Relaxed structures: HfSnS4

Sheets with different numbers of (100) layers were taken from layered HfSnS4, stacked as in the bulk. Indices refer to the conventional cell of the ordered crystal (P2/m). On the hexagonal axes of the simpler crystal in which Sn and Hf aren't told apart, (100) is of the type {0001}. Each sheet stands free in vacuum, and its atoms and in-plane lattice relaxed.

HfSnS4 (P2/m), relaxed in rev-vdW-DF2 (VASP):
{"group": "P2/m", "cell": {"a": 5.831, "b": 3.641, "c": 6.401, "beta": 91.59}, "sites": [["Hf", "1f", 0, 0.5, 0.5], ["S", "2m", 0.252, 0, 0.6627], ["S", "2n", 0.2515, 0.5, 0.1729], ["Sn", "1a", 0, 0, 0]]}

A sheet of HfSnS4 (P2/m), 1 layer, relaxed in r2SCAN+D3(BJ) (VASP):
6
Lattice="3.6328 0 0 0 6.364 0 0 0 15.9364" pbc="T T F"
S 0 2.166 6.518
S 1.816 5.318 6.516
Sn 0 0 7.968
Hf 1.816 3.182 7.968
S 1.816 1.046 9.421
S 0 4.198 9.418

A sheet of HfSnS4 (P2/m), 1 layer, relaxed in rev-vdW-DF2 (VASP):
6
Lattice="3.6381 0 0 0 6.3807 0 0 0 15.9364" pbc="T T F"
S 0 2.187 6.501
S 1.819 5.324 6.497
Sn 0 0 7.968
Hf 1.819 3.19 7.968
S 1.819 1.057 9.44
S 0 4.194 9.435

A sheet of HfSnS4 (P2/m), 2 layers, relaxed in r2SCAN+D3(BJ) (VASP):
12
Lattice="3.6313 0 0 0 6.3614 0 0 0 21.7646" pbc="T T F"
S 0 2.164 6.457
S 1.816 5.305 6.455
Hf 1.816 3.171 7.915
Sn 0 6.359 7.9
S 1.816 1.035 9.357
S 0 4.19 9.36
S 0 2.008 12.405
S 1.816 5.164 12.408
Hf 1.816 3.027 13.849
Sn 0 6.201 13.865
S 1.816 0.893 15.31
S 0 4.035 15.308

A sheet of HfSnS4 (P2/m), 2 layers, relaxed in rev-vdW-DF2 (VASP):
12
Lattice="3.6389 0 0 0 6.3838 0 0 0 21.7646" pbc="T T F"
S 0 2.195 6.474
S 1.819 5.319 6.47
Sn 0 0.006 7.929
Hf 1.819 3.187 7.953
S 1.819 1.05 9.41
S 0 4.194 9.414
S 0 2.027 12.351
S 1.819 5.171 12.354
Hf 1.819 3.034 13.812
Sn 0 6.215 13.836
S 1.819 0.902 15.294
S 0 4.025 15.291
